Relaxed structures: ZrTiS4

In ZrTiS4, one Ti atom in 4 was replaced by V, Ga or Bi. All runs used one cell of 24 atoms, in which the atoms and the lattice relaxed.

V substituting for Ti in ZrTiS4 (P-3m1), 1 in 4, spin-polarized, relaxed in PBE+D3(BJ) (VASP):
{"group": "P-3m1", "cell": {"a": 6.985, "c": 11.181}, "sites": [["S", "2d", "1/3", "2/3", 0.3633], ["S", "2d", "1/3", "2/3", 0.8771], ["S", "6i", 0.1639, 0.3279, 0.1215], ["S", "6i", 0.1666, 0.3333, 0.6365], ["Ti", "3e", 0, 0.5, 0], ["V", "1a", 0, 0, 0], ["Zr", "1b", 0, 0, 0.5], ["Zr", "3f", 0, 0.5, 0.5]]}

Ga substituting for Ti in ZrTiS4 (P-3m1), 1 in 4, relaxed in PBE+D3(BJ) (VASP):
{"group": "P-3m1", "cell": {"a": 7.068, "c": 11.093}, "sites": [["Ga", "1a", 0, 0, 0], ["S", "2d", "1/3", "2/3", 0.364], ["S", "2d", "1/3", "2/3", 0.8772], ["S", "6i", 0.1667, 0.3333, 0.6359], ["S", "6i", 0.1692, 0.3385, 0.1212], ["Ti", "3e", 0, 0.5, 0], ["Zr", "1b", 0, 0, 0.5], ["Zr", "3f", 0, 0.5, 0.5]]}

Bi substituting for Ti in ZrTiS4 (P-3m1), 1 in 4, relaxed in PBE+D3(BJ) (VASP):
{"group": "P-3m1", "cell": {"a": 7.201, "c": 11.113}, "sites": [["Bi", "1a", 0, 0, 0], ["S", "2d", "1/3", "2/3", 0.3676], ["S", "2d", "1/3", "2/3", 0.8781], ["S", "6i", 0.1667, 0.3335, 0.633], ["S", "6i", 0.1824, 0.3647, 0.1261], ["Ti", "3e", 0, 0.5, 0], ["Zr", "1b", 0, 0, 0.5], ["Zr", "3f", 0, 0.5, 0.5]]}
